Relaxed structures: PbTiO3

In PbTiO3, every Ti atom was replaced by Zr or Sn. Each began in the structure of PbTiO3, and the atoms and the lattice relaxed within its symmetry.

PbSnO3 (P4mm), held on the lattice of PbTiO3, relaxed in rev-vdW-DF2 (VASP):
{"group": "P4mm", "cell": {"a": 3.901, "c": 4.206}, "sites": [["O", "1b", 0.5, 0.5, 0.0438], ["O", "2c", 0, 0.5, 0.4877], ["Pb", "1a", 0, 0, 0.0999], ["Sn", "1b", 0.5, 0.5, 0.5711]]}
